Relaxed structures: MgIn3

In MgIn3, every In atom was replaced by Ga, Cd or Sn. Each began in the structure of MgIn3, and the atoms and the lattice relaxed within its symmetry.

MgIn3 (Pm-3m), relaxed in r2SCAN (VASP):
{"group": "Pm-3m", "cell": {"a": 4.593}, "sites": [["In", "3c", 0, 0.5, 0.5], ["Mg", "1a", 0, 0, 0]]}

MgIn3 (Pm-3m), relaxed in LDA (GPAW):
{"group": "Pm-3m", "cell": {"a": 4.5}, "sites": [["In", "3c", 0, 0.5, 0.5], ["Mg", "1a", 0, 0, 0]]}

MgIn3 (Pm-3m), relaxed in vdW-DF3-opt2 (Quantum ESPRESSO):
{"group": "Pm-3m", "cell": {"a": 4.602}, "sites": [["In", "3c", 0, 0.5, 0.5], ["Mg", "1a", 0, 0, 0]]}

MgIn3 (Pm-3m), relaxed in SCAN (VASP):
{"group": "Pm-3m", "cell": {"a": 4.563}, "sites": [["In", "3c", 0, 0.5, 0.5], ["Mg", "1a", 0, 0, 0]]}

MgIn3 (Pm-3m), relaxed in vdW-DF-cx (SIESTA):
{"group": "Pm-3m", "cell": {"a": 4.622}, "sites": [["In", "3c", 0, 0.5, 0.5], ["Mg", "1a", 0, 0, 0]]}

MgGa3 (Pm-3m), relaxed in LDA (GPAW):
{"group": "Pm-3m", "cell": {"a": 4.096}, "sites": [["Ga", "3c", 0, 0.5, 0.5], ["Mg", "1a", 0, 0, 0]]}

MgGa3 (Pm-3m), relaxed in vdW-DF3-opt2 (Quantum ESPRESSO):
{"group": "Pm-3m", "cell": {"a": 4.182}, "sites": [["Ga", "3c", 0, 0.5, 0.5], ["Mg", "1a", 0, 0, 0]]}

MgGa3 (Pm-3m), relaxed in SCAN (VASP):
{"group": "Pm-3m", "cell": {"a": 4.109}, "sites": [["Ga", "3c", 0, 0.5, 0.5], ["Mg", "1a", 0, 0, 0]]}

MgGa3 (Pm-3m), relaxed in vdW-DF-cx (SIESTA):
{"group": "Pm-3m", "cell": {"a": 4.212}, "sites": [["Ga", "3c", 0, 0.5, 0.5], ["Mg", "1a", 0, 0, 0]]}

MgCd3 (Pm-3m), relaxed in r2SCAN (VASP):
{"group": "Pm-3m", "cell": {"a": 4.384}, "sites": [["Cd", "3c", 0, 0.5, 0.5], ["Mg", "1a", 0, 0, 0]]}

MgCd3 (Pm-3m), relaxed in LDA (GPAW):
{"group": "Pm-3m", "cell": {"a": 4.272}, "sites": [["Cd", "3c", 0, 0.5, 0.5], ["Mg", "1a", 0, 0, 0]]}

MgCd3 (Pm-3m), relaxed in vdW-DF3-opt2 (Quantum ESPRESSO):
{"group": "Pm-3m", "cell": {"a": 4.373}, "sites": [["Cd", "3c", 0, 0.5, 0.5], ["Mg", "1a", 0, 0, 0]]}

MgCd3 (Pm-3m), relaxed in SCAN (VASP):
{"group": "Pm-3m", "cell": {"a": 4.347}, "sites": [["Cd", "3c", 0, 0.5, 0.5], ["Mg", "1a", 0, 0, 0]]}

MgCd3 (Pm-3m), relaxed in vdW-DF-cx (SIESTA):
{"group": "Pm-3m", "cell": {"a": 4.332}, "sites": [["Cd", "3c", 0, 0.5, 0.5], ["Mg", "1a", 0, 0, 0]]}

MgSn3 (Pm-3m), unstable to distortion according to a learned potential, relaxed in r2SCAN (VASP):
{"group": "Pm-3m", "cell": {"a": 4.665}, "sites": [["Mg", "1a", 0, 0, 0], ["Sn", "3c", 0, 0.5, 0.5]]}

MgSn3 (Pm-3m), unstable to distortion according to a learned potential, relaxed in LDA (GPAW):
{"group": "Pm-3m", "cell": {"a": 4.587}, "sites": [["Mg", "1a", 0, 0, 0], ["Sn", "3c", 0, 0.5, 0.5]]}

MgSn3 (Pm-3m), unstable to distortion according to a learned potential, relaxed in vdW-DF3-opt2 (Quantum ESPRESSO):
{"group": "Pm-3m", "cell": {"a": 4.684}, "sites": [["Mg", "1a", 0, 0, 0], ["Sn", "3c", 0, 0.5, 0.5]]}

MgSn3 (Pm-3m), unstable to distortion according to a learned potential, relaxed in SCAN (VASP):
{"group": "Pm-3m", "cell": {"a": 4.655}, "sites": [["Mg", "1a", 0, 0, 0], ["Sn", "3c", 0, 0.5, 0.5]]}

MgSn3 (Pm-3m), unstable to distortion according to a learned potential, relaxed in vdW-DF-cx (SIESTA):
{"group": "Pm-3m", "cell": {"a": 4.695}, "sites": [["Mg", "1a", 0, 0, 0], ["Sn", "3c", 0, 0.5, 0.5]]}

MgCd3 (Pm-3m), held on the lattice of MgIn3, relaxed in r2SCAN (VASP):
{"group": "Pm-3m", "cell": {"a": 4.593}, "sites": [["Cd", "3c", 0, 0.5, 0.5], ["Mg", "1a", 0, 0, 0]]}

MgCd3 (Pm-3m), held on the lattice of MgIn3, relaxed in PBEsol (VASP):
{"group": "Pm-3m", "cell": {"a": 4.568}, "sites": [["Cd", "3c", 0, 0.5, 0.5], ["Mg", "1a", 0, 0, 0]]}

MgCd3 (Pm-3m), held on the lattice of MgIn3, relaxed in LDA (GPAW):
{"group": "Pm-3m", "cell": {"a": 4.5}, "sites": [["Cd", "3c", 0, 0.5, 0.5], ["Mg", "1a", 0, 0, 0]]}

MgCd3 (Pm-3m), held on the lattice of MgIn3, relaxed in vdW-DF3-opt2 (Quantum ESPRESSO):
{"group": "Pm-3m", "cell": {"a": 4.602}, "sites": [["Cd", "3c", 0, 0.5, 0.5], ["Mg", "1a", 0, 0, 0]]}

MgCd3 (Pm-3m), held on the lattice of MgIn3, relaxed in SCAN (VASP):
{"group": "Pm-3m", "cell": {"a": 4.563}, "sites": [["Cd", "3c", 0, 0.5, 0.5], ["Mg", "1a", 0, 0, 0]]}

MgCd3 (Pm-3m), held on the lattice of MgIn3, relaxed in vdW-DF-cx (SIESTA):
{"group": "Pm-3m", "cell": {"a": 4.622}, "sites": [["Cd", "3c", 0, 0.5, 0.5], ["Mg", "1a", 0, 0, 0]]}
